Relaxed structures: CuSbSe2

Films of CuSbSe2 with (010) faces were cut to different thicknesses. Each has the bulk's composition, and bare surfaces. Indices refer to the conventional cell of the ordered crystal (Pnma). The in-plane lattice was held at the bulk's, and all atoms relaxed.

The (010) surface of CuSbSe2 (Pnma), 4.0 Å film, relaxed in PBE (GPAW):
16
Lattice="15.0391 0 0 0 6.4625 0 0 0 15.0238" pbc="T T F"
Se 4.822 2.131 6.337
Se 2.698 5.362 6.337
Se 8.685 1.087 6.468
Se 13.874 4.318 6.468
Sb 14.129 1.644 6.954
Sb 8.43 4.875 6.954
Cu 2.806 1.109 7.201
Cu 4.714 4.34 7.201
Cu 10.326 2.122 7.823
Cu 12.233 5.354 7.823
Sb 6.609 1.587 8.07
Sb 0.91 4.819 8.07
Se 1.165 2.145 8.556
Se 6.355 5.376 8.556
Se 12.341 1.101 8.687
Se 10.217 4.332 8.687

The (010) surface of CuSbSe2 (Pnma), 6.1 Å film, relaxed in PBE (GPAW):
24
Lattice="15.0391 0 0 0 6.4625 0 0 0 17.0476" pbc="T T F"
Se 9.209 0.956 6.403
Se 13.349 4.187 6.403
Se 5.048 2.253 6.455
Se 2.472 5.485 6.455
Sb 14.155 1.861 6.617
Sb 8.403 5.093 6.617
Cu 3.092 1.173 7.181
Cu 4.428 4.404 7.181
Se 12.476 0.943 8.524
Cu 10.086 1.694 8.524
Sb 6.6 1.85 8.524
Se 1.238 2.302 8.524
Se 10.082 4.174 8.524
Cu 12.472 4.925 8.524
Sb 0.92 5.081 8.524
Se 6.282 5.534 8.524
Cu 3.092 1.173 9.867
Cu 4.428 4.404 9.867
Sb 14.155 1.861 10.431
Sb 8.403 5.093 10.431
Se 9.209 0.956 10.645
Se 5.048 2.253 10.593
Se 13.349 4.187 10.645
Se 2.472 5.485 10.593

The (010) surface of CuSbSe2 (Pnma), 8.1 Å film, relaxed in PBE (GPAW):
32
Lattice="15.0391 0 0 0 6.4625 0 0 0 19.0714" pbc="T T F"
Se 4.84 2.288 6.136
Se 2.68 5.52 6.136
Se 8.881 0.911 6.428
Se 13.678 4.142 6.428
Cu 2.864 1.24 7.048
Sb 14.224 1.651 6.995
Cu 4.655 4.471 7.048
Sb 8.334 4.882 6.995
Sb 6.612 1.795 7.921
Sb 0.907 5.027 7.921
Cu 10.164 1.828 8.225
Cu 12.395 5.059 8.225
Se 1.325 2.339 8.494
Se 6.195 5.57 8.494
Se 12.388 0.945 8.758
Se 10.17 4.176 8.758
Se 4.869 2.286 10.314
Se 2.651 5.518 10.314
Se 8.844 0.892 10.578
Se 13.714 4.124 10.578
Cu 2.644 1.403 10.846
Cu 4.875 4.634 10.846
Sb 14.132 1.436 11.15
Sb 8.427 4.667 11.15
Cu 10.384 1.991 12.024
Cu 12.175 5.223 12.024
Sb 6.705 1.581 12.076
Sb 0.815 4.812 12.076
Se 1.362 2.32 12.643
Se 6.158 5.552 12.643
Se 12.359 0.943 12.936
Se 10.2 4.174 12.936

The (010) surface of CuSbSe2 (Pnma), 10.1 Å film, relaxed in PBE (GPAW):
40
Lattice="15.0391 0 0 0 6.4625 0 0 0 21.0952" pbc="T T F"
Se 8.822 0.932 6.401
Se 13.737 4.163 6.401
Se 4.906 2.334 6.507
Se 2.614 5.565 6.507
Sb 14.369 1.73 6.766
Sb 8.189 4.962 6.766
Cu 2.964 1.271 7.384
Cu 4.555 4.503 7.384
Sb 6.646 1.854 8.342
Sb 0.873 5.085 8.342
Se 12.382 0.886 8.377
Cu 10 1.685 8.36
Se 10.176 4.117 8.377
Cu 12.559 4.916 8.36
Se 1.259 2.371 8.634
Se 6.261 5.602 8.634
Se 9.307 0.876 10.548
Cu 2.639 1.382 10.548
Sb 13.906 1.6 10.548
Se 4.9 2.217 10.548
Se 13.251 4.108 10.548
Cu 4.88 4.613 10.548
Sb 8.653 4.831 10.548
Se 2.62 5.448 10.548
Se 1.259 2.371 12.461
Se 6.261 5.602 12.461
Se 12.382 0.886 12.719
Cu 10 1.685 12.735
Se 10.176 4.117 12.719
Cu 12.559 4.916 12.735
Sb 6.646 1.854 12.753
Sb 0.873 5.085 12.753
Cu 2.964 1.271 13.711
Cu 4.555 4.503 13.711
Sb 14.369 1.73 14.329
Sb 8.189 4.962 14.329
Se 4.906 2.334 14.589
Se 2.614 5.565 14.589
Se 8.822 0.932 14.695
Se 13.737 4.163 14.695
